Crystal record: Ti4SnBiN2 (P-6m2)

The starting structure is a calculated one from the Open Quantum Materials Database.

Method
Structure relaxed by r2SCAN in our DFT code. Also run on that structure: the hybrid HSE06 (our DFT code). Relaxed separately: PBEsol (our DFT code) and the machine-learned potential MACE-MPA-0.

Computing times, on virtual CPUs of a shared AMD EPYC server
Method | k-points | One run
r2SCAN (our DFT code) | 13×13×3 | 63 s on 1 CPU
r2SCAN (VASP) | 13×13×3 | not given
PBEsol (our DFT code) | 13×13×3 | 30 s on 1 CPU
v2-sregTM (VASP) | 13×13×3 | not given
r2SCAN+SOC (our DFT code) | 13×13×3 | 2 min on 1 CPU
HSE06 (our DFT code) | 12×12×3 | 41 s on 8 CPUs
HSE12 (our DFT code) | 12×12×3 | 47 s on 8 CPUs
MACE-MPA-0 | n/a | under 1 s on 1 CPU
One run is the wall time to compute the 8-atom cell from scratch, at fixed geometry with those k-points, plus any analysis of its bands, orbitals and charges, which differs between methods.

HSE06 tends to make a metal's bands too wide and its moments too large, so a GGA is often nearer to measurement. The density of states is a broadened average over interpolated bands, and can be 20% or more from the value at the Fermi level itself.

Properties
Formation energy (eV/atom): r2SCAN gives −1.063, PBEsol gives −1.120, MACE-MPA-0 gives −1.009
Volume per atom (Å³): r2SCAN gives 14.98, PBEsol gives 14.63, MACE-MPA-0 gives 14.98
Bulk modulus (GPa): PBEsol gives 145, MACE-MPA-0 gives 125
Density of states at E_F (states/eV per atom): r2SCAN gives 0.59, HSE06 gives 0.44, PBEsol gives 0.61
Shear modulus (GPa): PBEsol gives 72, MACE-MPA-0 gives 71
Debye temperature from elasticity (K): PBEsol gives 414, MACE-MPA-0 gives 411
Highest phonon at Γ (cm⁻¹): PBEsol gives 586, MACE-MPA-0 gives 473

It has no band gap in r2SCAN, and the states at the Fermi level are mainly Ti d. It has none in HSE06 or HSE12 either.

Stability
At 0 K, PBEsol finds no imaginary vibration at the zone centre.

Structure
{"space_group": "P-6m2 (No. 187)", "abc_angstrom": [3.24, 3.24, 13.18], "angles": [90, 90, 120], "sites": [["N", "2h", 0.3333, 0.6667, 0.2501], ["Ti", "2i", 0.6667, 0.3333, 0.3242], ["Ti", "2g", 0, 0, 0.1737], ["Sn", "1e", 0.6667, 0.3333, 0], ["Bi", "1b", 0, 0, 0.5]]}